Relaxed structures: La2ScAlO6

In La2ScAlO6 at 10 GPa, every La atom was replaced by Y, In or Bi. Each began in the structure of La2ScAlO6, and the atoms and the lattice relaxed at 10 GPa within its symmetry.

Y2ScAlO6 (P4/mmm), at 10 GPa, relaxed in PBEsol (VASP):
{"group": "P4/mmm", "cell": {"a": 5.297, "c": 3.806}, "sites": [["Al", "1a", 0, 0, 0], ["O", "1b", 0, 0, 0.5], ["O", "1d", 0.5, 0.5, 0.5], ["O", "4j", 0.2385, 0.2385, 0], ["Sc", "1c", 0.5, 0.5, 0], ["Y", "2e", 0, 0.5, 0.5]]}

In2ScAlO6 (P4/mmm), at 10 GPa, relaxed in PBEsol (VASP):
{"group": "P4/mmm", "cell": {"a": 5.297, "c": 3.83}, "sites": [["Al", "1a", 0, 0, 0], ["In", "2e", 0, 0.5, 0.5], ["O", "1b", 0, 0, 0.5], ["O", "1d", 0.5, 0.5, 0.5], ["O", "4j", 0.2373, 0.2373, 0], ["Sc", "1c", 0.5, 0.5, 0]]}

Bi2ScAlO6 (P4/mmm), at 10 GPa, relaxed in PBEsol (VASP):
{"group": "P4/mmm", "cell": {"a": 5.379, "c": 3.869}, "sites": [["Al", "1a", 0, 0, 0], ["Bi", "2e", 0, 0.5, 0.5], ["O", "1b", 0, 0, 0.5], ["O", "1d", 0.5, 0.5, 0.5], ["O", "4j", 0.2379, 0.2379, 0], ["Sc", "1c", 0.5, 0.5, 0]]}
